Gd3Pd6Sb5 (Pmmn)

The starting structure is that of Nd3Pd6Sb5 (Pmmn), with Nd replaced by Gd.

Method
VASP relaxed the atoms and the lattice in PBE+U, with PBE PAW potentials (Pd, Sb, Gd), a 520 eV cutoff, Gaussian smearing of 0.1 eV, U = 6 eV on Gd f and 6×2×3 k-points along the computed cell's own vectors. The spins are collinear and spin–orbit coupling is left out, so no moment has an orbital part. An atom's moment is the part within a sphere round it, so the atoms' moments needn't add up to the cell's. In a test, a search of spin orders like the one below ended with antiparallel spins for three in four known antiferromagnets, and with parallel ones for seven in eight ferromagnets.

Computing times, on virtual CPUs of a shared Intel Xeon server
Method | k-points | Work | Runs | Total CPU time
PBE+U (VASP) | 6×2×3 | 1 cell of 28 atoms, relaxed | 7 | 55 h
A total includes any relaxation, mostly from another method's geometry, and further runs for band edges, spin states, other properties or references, whose cells and meshes can differ.

The PBE+U formation energy is against the pure elements, each relaxed by the same method, and has no fitted corrections. In a test on known compounds, such values lay typically 0.05 eV per atom from measured enthalpies, and over 0.18 in one case of ten. It doesn't show whether the crystal is stable against other compounds.

Structure
The crystal is orthorhombic (Pmmn). Its 28-atom cell in POSCAR format:
Gd3Pd6Sb5
1.0
4.4281 0 0
0 13.3345 0
0 0 10.2137
Pd Sb Gd
12 10 6
Direct
0 0.6604 0.0109
0.5 0.8396 0.9891
0 0.3396 0.0109
0.5 0.1604 0.9891
0.5 0.5 0.0205
0 0 0.9795
0 0.8194 0.3927
0.5 0.6806 0.6073
0 0.1806 0.3927
0.5 0.3194 0.6073
0.5 0.5 0.4644
0 0 0.5356
0 0.627 0.4754
0.5 0.873 0.5246
0 0.373 0.4754
0.5 0.127 0.5246
0 0.8385 0.1388
0.5 0.6615 0.8612
0 0.1615 0.1388
0.5 0.3385 0.8612
0 0.5 0.1783
0.5 0 0.8217
0 0.5 0.7557
0.5 0 0.2443
0 0.8234 0.7553
0.5 0.6766 0.2447
0 0.1766 0.7553
0.5 0.3234 0.2447

Spin moments in μB, in the same order of atoms:
PBE+U: 0.00 0.00 0.00 0.00 −0.01 −0.01 −0.01 −0.01 −0.01 −0.01 0.00 0.00 −0.01 −0.01 −0.01 −0.01 0.00 0.00 0.00 0.00 −0.02 −0.02 −6.94 −6.94 6.92 6.92 6.92 6.92

Results
Property | Method and value
Net spin moment of the 28-atom cell | PBE+U gives 14.15 μB
Formation energy | PBE+U gives −0.830 eV/atom
Volume | PBE+U gives 21.54 Å³ per atom

In PBE+U the state given has antiparallel spins that don't cancel, and no gap or one of under 0.1 eV. Its spins started with sizes of 7 μB on Gd. The crystal was first relaxed from a start with parallel spins, and two other patterns of signs were then tried at that geometry. The lower lay 3 meV per atom of Gd below the first state, so it was relaxed in its turn and is the one given. The first had parallel spins, with a net moment of 43.03 μB for this cell. So small a difference leaves the true order open. The relaxation kept the symmetry of the atoms and their starting spins. Any distortions of under 0.02 Å were then averaged out.

Experiment
The measured lattice constant a is 4.397 Å (Imre and Mewis, 2006), while PBE+U gives 4.428 Å. The measured lattice constant c is 9.881 Å (Imre and Mewis, 2006), while PBE+U gives 10.214 Å. The measured lattice constant b is 13.293 Å (Imre and Mewis, 2006), while PBE+U gives 13.334 Å.